Relaxed structures: Ti2PtNiSi4

The amount of Bi in Ti2PtNiSi4 was varied, by putting it in place of one Si atom (site 2 of 4) in cells of 32, 16 and 8 atoms. In each cell the atoms and the lattice relaxed.

Bi substituting for Si (site 2 of 4) in Ti2PtNiSi4 (Pm), 6.25% Bi, relaxed in PBE (Quantum ESPRESSO):
32
Lattice="-6.0689 0 5.5048 6.1107 0 5.5325 -0.0209 7.3233 -5.5187" pbc="T T T"
Si 1.432 7.301 -3.511
Si -1.553 5.457 -1.925
Ni 3.113 7.258 -1.754
Ni -3.037 7.318 -1.683
Ti 0.023 7.178 -1.303
Ti 0.142 3.66 -1.142
Si 2.015 5.49 -0.575
Si -1.938 3.682 0.364
Si -1.96 7.318 0.367
Si 4.152 7.303 0.378
Ti -0.114 1.831 1.208
Ti -0.107 5.545 1.216
Pt -3.018 5.467 1.64
Pt -2.875 1.831 1.746
Pt 3.081 1.831 1.684
Pt 3.071 5.518 1.654
Si 1.453 3.684 2.008
Si -4.612 3.621 2.135
Si -1.532 5.528 3.594
Si -1.507 1.831 3.714
Si 4.615 1.831 3.686
Ni -3.016 3.667 3.836
Ni 3.134 3.727 3.765
Ti 0.044 3.807 4.216
Bi 1.823 1.831 4.917
Si 2.036 5.495 4.943
Si -4.044 1.831 4.963
Si -1.939 3.667 5.886
Ti -0.086 5.44 6.735
Ti -0.187 1.831 6.935
Si 1.498 0.041 7.668
Ti 0.184 0.002 9.895

Bi substituting for Si (site 2 of 4) in Ti2PtNiSi4 (Pm), 12.5% Bi, relaxed in PBE (Quantum ESPRESSO):
16
Lattice="0.0162 3.6517 5.6505 0.0162 -3.6517 5.6505 6.1687 -3.6517 0.0092" pbc="T T T"
Pt 3.298 -1.826 1.761
Si 1.525 -0.069 2.225
Si 4.697 -1.826 3.725
Ni 3.195 -3.558 3.908
Ni 3.195 -0.094 3.908
Ti 6.179 -3.801 4.341
Si 2.01 -1.826 5.042
Bi 1.862 1.826 5.062
Si 4.259 -3.635 6.048
Si 4.259 -0.017 6.048
Ti 6.141 -5.478 6.95
Ti 5.998 -1.826 7.082
Pt 3.068 -1.826 7.278
Si 1.541 0.069 7.875
Si 4.525 -1.826 9.255
Ti 6.195 -3.503 9.991

Bi substituting for Si (site 2 of 4) in Ti2PtNiSi4 (Pm), 25% Bi, relaxed in PBE (Quantum ESPRESSO):
8
Lattice="0 3.6745 0 0.0146 0 5.6291 6.4761 0 0.0056" pbc="T T T"
Si 4.493 0 0.453
Ti 6.347 1.837 1.458
Pt 3.362 1.837 1.709
Si 1.641 0 2.249
Si 4.818 1.837 3.61
Ni 3.479 0 3.834
Ti 6.356 0 4.27
Bi 1.942 1.837 4.963
